Relaxed structures: Rh2Pt9Au

One point defect at a time was put into Rh2Pt9Au: Au-on-Pt antisite (site 3 of 4); N interstitial. The perfect cell has 24 atoms. Its lattice was held, and the atoms relaxed.

Rh2Pt9Au (P4/mmm), relaxed in r2SCAN (VASP):
{"group": "P4/mmm", "cell": {"a": 3.937, "c": 11.798}, "sites": [["Au", "1a", 0, 0, 0], ["Pt", "1c", 0.5, 0.5, 0], ["Pt", "2e", 0, 0.5, 0.5], ["Pt", "2h", 0.5, 0.5, 0.3352], ["Pt", "4i", 0, 0.5, 0.1728], ["Rh", "2g", 0, 0, 0.3384]]}

Rh2Pt9Au (P4/mmm), relaxed in PBEsol (VASP):
{"group": "P4/mmm", "cell": {"a": 3.908, "c": 11.715}, "sites": [["Au", "1a", 0, 0, 0], ["Pt", "1c", 0.5, 0.5, 0], ["Pt", "2e", 0, 0.5, 0.5], ["Pt", "2h", 0.5, 0.5, 0.3352], ["Pt", "4i", 0, 0.5, 0.1726], ["Rh", "2g", 0, 0, 0.338]]}

A neutral Au-on-Pt antisite (site 3 of 4) in Rh2Pt9Au (P4/mmm), 24-atom cell, relaxed in r2SCAN (VASP):
{"group": "I4mm", "cell": {"a": 5.567, "c": 23.596}, "sites": [["Au", "2a", 0, 0, 0.1676], ["Au", "4b", 0, 0.5, 0.4999], ["Pt", "2a", 0, 0, 0.0003], ["Pt", "2a", 0, 0, 0.3324], ["Pt", "2a", 0, 0, 0.498], ["Pt", "2a", 0, 0, 0.6675], ["Pt", "2a", 0, 0, 0.834], ["Pt", "8c", 0.2479, 0.2479, 0.5855], ["Pt", "8c", 0.2483, 0.2483, 0.7507], ["Pt", "8c", 0.2499, 0.2499, 0.9138], ["Rh", "4b", 0, 0.5, 0.169], ["Rh", "4b", 0, 0.5, 0.3312]]}

A neutral Au-on-Pt antisite (site 3 of 4) in Rh2Pt9Au (P4/mmm), 24-atom cell, relaxed in PBEsol (VASP):
{"group": "I4mm", "cell": {"a": 5.526, "c": 23.429}, "sites": [["Au", "2a", 0, 0, 0.1677], ["Au", "4b", 0, 0.5, 0.4999], ["Pt", "2a", 0, 0, 0.0002], ["Pt", "2a", 0, 0, 0.3324], ["Pt", "2a", 0, 0, 0.4983], ["Pt", "2a", 0, 0, 0.6675], ["Pt", "2a", 0, 0, 0.8338], ["Pt", "8c", 0.2482, 0.2482, 0.5854], ["Pt", "8c", 0.2483, 0.2483, 0.7507], ["Pt", "8c", 0.2499, 0.2499, 0.9139], ["Rh", "4b", 0, 0.5, 0.1688], ["Rh", "4b", 0, 0.5, 0.3314]]}

A neutral N interstitial in Rh2Pt9Au (P4/mmm), 24-atom cell, relaxed in r2SCAN (VASP):
25
Lattice="-3.9365 3.9365 0 -3.9365 -3.9365 0 3.9365 0 11.7982" pbc="T T T"
Pt -5.97 -0.069 1.823
Pt -3.852 2.048 1.823
Pt -3.935 -1.971 2.031
Pt -1.95 0.014 2.031
N -4.928 1.007 2.998
Rh -0.007 0.022 3.985
Pt -1.971 1.986 3.957
Pt -2.073 -1.849 4.131
Rh -3.893 -0.028 4.127
Pt 0.001 -1.92 5.937
Pt 1.935 0.014 5.937
Pt -1.966 0.06 5.988
Pt -0.045 1.981 5.988
Pt -1.982 -1.939 7.847
Rh -3.956 0.035 7.823
Rh -0.01 0.025 7.848
Pt -1.98 1.995 7.865
Pt -0.009 -1.939 9.718
Pt -1.973 0.031 9.74
Pt 1.954 0.024 9.718
Pt -0.016 1.988 9.74
Au -0.045 -3.877 11.693
Pt -1.973 -1.949 11.673
Pt 1.96 -1.945 11.749
Au 0.025 -0.01 11.752

A neutral N interstitial in Rh2Pt9Au (P4/mmm), 24-atom cell, relaxed in PBEsol (VASP):
25
Lattice="-3.9075 3.9075 0 -3.9075 -3.9075 0 3.9075 0 11.7145" pbc="T T T"
Pt -5.929 -0.068 1.809
Pt -3.825 2.036 1.809
Pt -3.906 -1.954 2.014
Pt -1.939 0.013 2.014
N -4.889 0.996 2.979
Pt -1.958 1.973 3.927
Rh -0.006 0.021 3.95
Pt -2.058 -1.835 4.101
Rh -3.859 -0.033 4.1
Pt 0 -1.907 5.893
Pt 1.922 0.015 5.893
Pt -1.949 0.06 5.944
Pt -0.045 1.964 5.944
Pt -1.967 -1.926 7.791
Rh -3.926 0.034 7.77
Rh -0.01 0.025 7.794
Pt -1.967 1.982 7.809
Pt -0.009 -1.924 9.653
Pt -1.96 0.03 9.673
Pt 1.939 0.024 9.653
Pt -0.015 1.975 9.673
Au -0.042 -3.851 11.61
Pt -1.953 -1.939 11.594
Pt 1.943 -1.928 11.666
Au 0.021 -0.006 11.668
